Relaxed structures: YAgZrS4

In YAgZrS4, a fraction x of the Zr atoms was replaced by Ti. Every composition used one cell of 14 atoms with 2 of these sites, and the atoms and the lattice relaxed.

YAgZrS4 (Imma), relaxed in HSE06 (VASP):
{"group": "Imma", "cell": {"a": 7.608, "b": 7.905, "c": 11.032}, "sites": [["Ag", "4e", 0, 0.25, 0.6273], ["S", "8h", 0, 0.0272, 0.248], ["S", "8i", 0.2414, 0.25, 0.0193], ["Y", "4a", 0, 0, 0], ["Zr", "4c", 0.25, 0.25, 0.25]]}

YAgZrS4 (Imma), relaxed in PBEsol (GPAW):
{"group": "Imma", "cell": {"a": 7.505, "b": 7.783, "c": 10.873}, "sites": [["Ag", "4e", 0, 0.25, 0.6291], ["S", "8h", 0, 0.0233, 0.2495], ["S", "8i", 0.2451, 0.25, 0.0169], ["Y", "4a", 0, 0, 0], ["Zr", "4c", 0.25, 0.25, 0.25]]}

YAgZrS4 (Imma), relaxed in SCAN (VASP):
{"group": "Imma", "cell": {"a": 7.617, "b": 7.859, "c": 10.983}, "sites": [["Ag", "4e", 0, 0.25, 0.626], ["S", "8h", 0, 0.0248, 0.2493], ["S", "8i", 0.2429, 0.25, 0.0176], ["Y", "4a", 0, 0, 0], ["Zr", "4c", 0.25, 0.25, 0.25]]}

Y2Ag2ZrTiS8 (C2/m), relaxed in PBEsol (GPAW):
{"group": "C2/m", "cell": {"a": 12.989, "b": 7.746, "c": 7.369, "beta": 124.01}, "sites": [["Ag", "4i", 0.1175, 0, 0.3746], ["S", "4i", 0.2248, 0.5, 0.2237], ["S", "4i", 0.2344, 0.5, 0.7366], ["S", "8j", 0.0008, 0.2779, 0.2419], ["Ti", "2b", 0, 0.5, 0], ["Y", "4e", 0.25, 0.25, 0], ["Zr", "2d", 0, 0.5, 0.5]]}

Y2Ag2ZrTiS8 (C2/m), relaxed in r2SCAN (VASP):
{"group": "C2/m", "cell": {"a": 13.147, "b": 7.853, "c": 7.468, "beta": 123.92}, "sites": [["Ag", "4i", 0.1183, 0, 0.3756], ["S", "4i", 0.2237, 0.5, 0.2205], ["S", "4i", 0.2333, 0.5, 0.7375], ["S", "8j", 0.0001, 0.2799, 0.7589], ["Ti", "2b", 0, 0.5, 0], ["Y", "4e", 0.25, 0.25, 0], ["Zr", "2d", 0, 0.5, 0.5]]}

Y2Ag2ZrTiS8 (C2/m), relaxed in SCAN (VASP):
{"group": "C2/m", "cell": {"a": 13.096, "b": 7.835, "c": 7.448, "beta": 123.83}, "sites": [["Ag", "4i", 0.1167, 0, 0.3784], ["S", "4i", 0.2237, 0.5, 0.2208], ["S", "4i", 0.2343, 0.5, 0.7372], ["S", "8j", 0.0002, 0.2795, 0.7588], ["Ti", "2b", 0, 0.5, 0], ["Y", "4e", 0.25, 0.25, 0], ["Zr", "2d", 0, 0.5, 0.5]]}

YAgTiS4 (Imma), relaxed in HSE06 (VASP):
{"group": "Imma", "cell": {"a": 7.3, "b": 7.835, "c": 10.805}, "sites": [["Ag", "4e", 0, 0.25, 0.6351], ["S", "8h", 0, 0.0368, 0.251], ["S", "8i", 0.2484, 0.25, 0.027], ["Ti", "4c", 0.25, 0.25, 0.25], ["Y", "4a", 0, 0, 0]]}

YAgTiS4 (Imma), relaxed in PBEsol (GPAW):
{"group": "Imma", "cell": {"a": 7.217, "b": 7.728, "c": 10.647}, "sites": [["Ag", "4e", 0, 0.25, 0.637], ["S", "8h", 0, 0.0331, 0.2526], ["S", "8i", 0.2484, 0.25, 0.4763], ["Ti", "4c", 0.25, 0.25, 0.25], ["Y", "4a", 0, 0, 0]]}

YAgTiS4 (Imma), relaxed in SCAN (VASP):
{"group": "Imma", "cell": {"a": 7.312, "b": 7.809, "c": 10.757}, "sites": [["Ag", "4e", 0, 0.25, 0.6359], ["S", "8h", 0, 0.0347, 0.252], ["S", "8i", 0.2497, 0.25, 0.0247], ["Ti", "4c", 0.25, 0.25, 0.25], ["Y", "4a", 0, 0, 0]]}
